Relaxed structures: SnSiO4

In SnSiO4, every Sn atom was replaced by Ge or Hf. Each began in the structure of SnSiO4, and the atoms and the lattice relaxed within its symmetry.

GeSiO4 (C2221), relaxed in PBEsol:
{"group": "C222_1", "cell": {"a": 10.003, "b": 10.01, "c": 7.415}, "sites": [["Ge", "8c", 0.1308, 0.122, 0.8666], ["O", "4a", 0.1677, 0.5, 0], ["O", "4a", 0.2086, 0, 0], ["O", "4b", 0, 0.0432, 0.75], ["O", "4b", 0, 0.4197, 0.25], ["O", "8c", 0.0603, 0.2537, 0.9879], ["O", "8c", 0.2464, 0.3113, 0.2257], ["Si", "8c", 0.1188, 0.3719, 0.1164]]}

HfSiO4 (P21), relaxed in PBEsol:
{"group": "P2_1", "cell": {"a": 7.924, "b": 7.956, "c": 7.926, "beta": 90.4}, "sites": [["Hf", "2a", 0.2342, 0.0232, 0.0172], ["Hf", "2a", 0.4818, 0.7266, 0.2653], ["O", "2a", 0.0915, 0.1864, 0.1285], ["O", "2a", 0.0916, 0.3744, 0.41], ["O", "2a", 0.1277, 0.6249, 0.6286], ["O", "2a", 0.1484, 0.9036, 0.82], ["O", "2a", 0.3034, 0.8741, 0.1947], ["O", "2a", 0.3212, 0.3478, 0.6505], ["O", "2a", 0.3717, 0.5647, 0.4101], ["O", "2a", 0.4408, 0.1238, 0.9401], ["Si", "2a", 0.0232, 0.7716, 0.7253], ["Si", "2a", 0.2258, 0.4787, 0.5247]]}

GeSiO4 (P21), held on the lattice of SnSiO4, relaxed in PBEsol:
{"group": "P2_1", "cell": {"a": 7.501, "b": 7.476, "c": 7.504, "beta": 90.05}, "sites": [["Ge", "2a", 0.0094, 0.9901, 0.2473], ["Ge", "2a", 0.2527, 0.2599, 0.4905], ["O", "2a", 0.0609, 0.3751, 0.5608], ["O", "2a", 0.0879, 0.8465, 0.0812], ["O", "2a", 0.1729, 0.6077, 0.8372], ["O", "2a", 0.1911, 0.125, 0.3089], ["O", "2a", 0.3371, 0.1423, 0.6729], ["O", "2a", 0.3602, 0.625, 0.1399], ["O", "2a", 0.3936, 0.8751, 0.8938], ["O", "2a", 0.419, 0.4033, 0.4119], ["Si", "2a", 0.2542, 0.7401, 0.99], ["Si", "2a", 0.4898, 0.0099, 0.7543]]}
